Relaxed structures: BN

Hydrostatic pressure was applied to BN. The atoms and the lattice relaxed at each pressure.

BN (P63/mmc), at 0.5 GPa, relaxed in rev-vdW-DF2 (VASP):
{"group": "P6_3/mmc", "cell": {"a": 2.509, "c": 6.464}, "sites": [["B", "2b", 0, 0, 0.25], ["N", "2d", "1/3", "2/3", 0.75]]}

BN (P63/mmc), at 0.5 GPa, relaxed in LDA (ABINIT):
{"group": "P6_3/mmc", "cell": {"a": 2.487, "c": 6.428}, "sites": [["B", "2b", 0, 0, 0.25], ["N", "2d", "1/3", "2/3", 0.75]]}

BN (P63/mmc), at 0.5 GPa, relaxed in r2SCAN+rVV10 (VASP):
{"group": "P6_3/mmc", "cell": {"a": 2.5, "c": 6.458}, "sites": [["B", "2b", 0, 0, 0.25], ["N", "2d", "1/3", "2/3", 0.75]]}

BN (P63/mmc), at 1 GPa, relaxed in rev-vdW-DF2 (VASP):
{"group": "P6_3/mmc", "cell": {"a": 2.508, "c": 6.39}, "sites": [["B", "2b", 0, 0, 0.25], ["N", "2d", "1/3", "2/3", 0.75]]}

BN (P63/mmc), at 2 GPa, relaxed in rev-vdW-DF2 (VASP):
{"group": "P6_3/mmc", "cell": {"a": 2.505, "c": 6.268}, "sites": [["B", "2b", 0, 0, 0.25], ["N", "2d", "1/3", "2/3", 0.75]]}
